Crystal record: MoZr2N3 (P21/m)

MoZr2N3 was derived from HfTi2N3 (P21/m; itself made from TiN by substitution) by replacing Ti by Zr, then replacing Hf by Mo.

Method
We optimised the atoms and lattice with plane-wave r2SCAN in our DFT code, keeping the symmetry. For comparison we relaxed it with PBEsol (our DFT code), the machine-learned potential MACE-MPA-0 and rMS-RPBEl (VASP).

Computing times, on virtual CPUs of a shared AMD EPYC server
Method | k-points | One run
r2SCAN (our DFT code) | 6×10×4 | 64 s on 1 CPU
PBEsol (our DFT code) | 6×10×4 | 54 s on 1 CPU
rMS-RPBEl (VASP) | 6×10×4 | not given
MACE-MPA-0 | n/a | under 1 s on 1 CPU
One run is the wall time to compute the 12-atom cell from scratch, at fixed geometry with those k-points, plus any analysis of its bands, orbitals and charges, which differs between methods.

A machine-learned potential finds that this structure, once disturbed, distorts and gains at least 7 meV per atom. rMS-RPBEl is a regularised meta-GGA “made simple”, meant for molecules on metals. The density of states is a broadened average over interpolated bands, and can be 20% or more from the value at the Fermi level itself.

Structure
Monoclinic, P21/m (No. 11), with a = 5.558 Å, b = 3.172 Å, c = 7.780 Å, β = 90.6°
N 2e (0.443, 1/4, 0.171), 2e (0.094, 1/4, 0.839), 2e (0.240, 3/4, 0.493)
Zr 2e (0.244, 3/4, 0.023), 2e (0.388, 1/4, 0.662)
Mo 2e (0.090, 1/4, 0.318)

Stability
At 0 K, PBEsol finds no imaginary vibration at the zone centre.

Properties
Property | r2SCAN | PBEsol | MACE-MPA-0 | rMS-RPBEl
Formation energy (eV/atom) | −1.398 | −1.404 | −1.237 | −1.096
Volume per atom (Å³) | 11.43 | 11.10 | 11.70 | 11.45
Bulk modulus (GPa) | 264 | 288 | 261 | n/a
Density of states within 0.4 eV of E_F (states/eV per atom) | 0.33 | 0.39 | n/a | 0.36
Shear modulus (GPa) | 100 | 144 | 104 | n/a
Debye temperature from elasticity (K) | 531 | 633 | 545 | n/a

It has no band gap in r2SCAN, and the states at the Fermi level are mainly Mo d and Zr d.